Relaxed structures: MnPtSb

In MnPtSb, every Mn atom was replaced by Mg, Sc, Cu or Y. Each began in the structure of MnPtSb, and the atoms and the lattice relaxed within its symmetry.

ScPtSb (F-43m), relaxed in PBE (VASP):
{"group": "F-43m", "cell": {"a": 6.391}, "sites": [["Pt", "4d", 0.25, 0.25, 0.75], ["Sb", "4a", 0, 0, 0], ["Sc", "4b", 0, 0, 0.5]]}

CuPtSb (F-43m), relaxed in LDA (Quantum ESPRESSO):
{"group": "F-43m", "cell": {"a": 6.012}, "sites": [["Cu", "4b", 0, 0, 0.5], ["Pt", "4d", 0.25, 0.25, 0.75], ["Sb", "4a", 0, 0, 0]]}

YPtSb (F-43m), relaxed in PBE (VASP):
{"group": "F-43m", "cell": {"a": 6.616}, "sites": [["Pt", "4d", 0.25, 0.25, 0.75], ["Sb", "4a", 0, 0, 0], ["Y", "4b", 0, 0, 0.5]]}
